Mo3B (Cmcm)

Mo3B was modelled from Re3B (Cmcm) by replacing Re by Mo.

How was it computed?
Structure relaxed by PBE in our DFT code. Relaxed separately: the machine-learned potential MACE-MPA-0.

Computing times, on virtual CPUs of a shared Intel Xeon (Granite Rapids) server
Method | k-points | One run
PBE (our DFT code) | 13×13×5 | 2.4 min on 1 CPU
MS2 (VASP) | 13×13×5 | not given
MACE-MPA-0 | n/a | under 1 s on 1 CPU
One run is the wall time to compute the 8-atom cell from scratch, at fixed geometry with those k-points, plus any analysis of its bands, orbitals and charges, which differs between methods.

The density of states is a broadened average over interpolated bands, and can be 20% or more from the value at the Fermi level itself.

Where are the atoms?
The crystal is orthorhombic (Cmcm). Its primitive cell in extended XYZ format, in Å:
8
Lattice="-4.6047 1.5726 0 4.6047 1.5726 0 0 0 -7.327" pbc="T T T"
B -2.256 1.573 -5.495
B 2.256 1.573 -1.832
Mo 3.27 1.573 -6.91
Mo -3.27 1.573 -0.417
Mo -0.543 1.573 -1.832
Mo 0.543 1.573 -5.495
Mo 3.27 1.573 -4.081
Mo -3.27 1.573 -3.246

What does the calculation predict?
Property | PBE | MACE-MPA-0
Formation energy (eV/atom) | −0.190 | −0.200
Volume per atom (Å³) | 13.26 | 13.12
Bulk modulus (GPa) | 272 | 285
Density of states at E_F (states/eV per atom) | 0.67 | n/a
Shear modulus (GPa) | 114 | 91
Debye temperature from elasticity (K) | 492 | 442
Highest phonon at Γ (cm⁻¹) | 571 | 451

It has no band gap in PBE, and the states at the Fermi level are mainly Mo d.

What is known of its stability?
At 0 K, PBE finds no imaginary vibration at the zone centre.